Relaxed structures: TaRuCo2

In TaRuCo2, every Ru atom was replaced by Rh or Ag. Each began in the structure of TaRuCo2, and the atoms and the lattice relaxed within its symmetry.

TaAgCo2 (P4/mmm), held on the lattice of TaRuCo2, spin-polarized, relaxed in PBE (GPAW):
{"group": "P4/mmm", "cell": {"a": 3.741, "c": 3.72}, "sites": [["Ag", "1c", 0.5, 0.5, 0], ["Co", "2e", 0, 0.5, 0.5], ["Ta", "1a", 0, 0, 0]]}
